Relaxed structures: BaZn2As2

One point defect at a time was put into BaZn2As2: Zn vacancy; As-on-Zn antisite; As vacancy. The perfect cell has 25 atoms. Its lattice was held, and the atoms relaxed.

A neutral As-on-Zn antisite in BaZn2As2 (I4/mmm), 25-atom cell, relaxed in PBEsol (VASP):
{"group": "I-4", "cell": {"a": 9.127, "c": 13.324}, "sites": [["As", "2b", 0, 0, 0.5], ["As", "4f", 0, 0.5, 0.6161], ["As", "8g", 0.0981, 0.8007, 0.1172], ["As", "8g", 0.1047, 0.7928, 0.3842], ["Ba", "2c", 0, 0.5, 0.25], ["Ba", "8g", 0.0982, 0.7996, 0.7499], ["Zn", "2a", 0, 0, 0], ["Zn", "8g", 0.0978, 0.2968, 0.9966], ["Zn", "8g", 0.1024, 0.3075, 0.4988]]}

A neutral As vacancy in BaZn2As2 (I4/mmm), 25-atom cell, relaxed in PBEsol (VASP):
{"group": "I4", "cell": {"a": 9.127, "c": 13.324}, "sites": [["As", "2a", 0, 0, 0.3741], ["As", "8c", 0.0968, 0.2943, 0.8627], ["As", "8c", 0.1076, 0.2998, 0.138], ["Ba", "2a", 0, 0, 0.0046], ["Ba", "8c", 0.1032, 0.3065, 0.498], ["Zn", "4b", 0, 0.5, 0.2511], ["Zn", "8c", 0.0919, 0.8172, 0.7418], ["Zn", "8c", 0.0997, 0.7992, 0.2554]]}
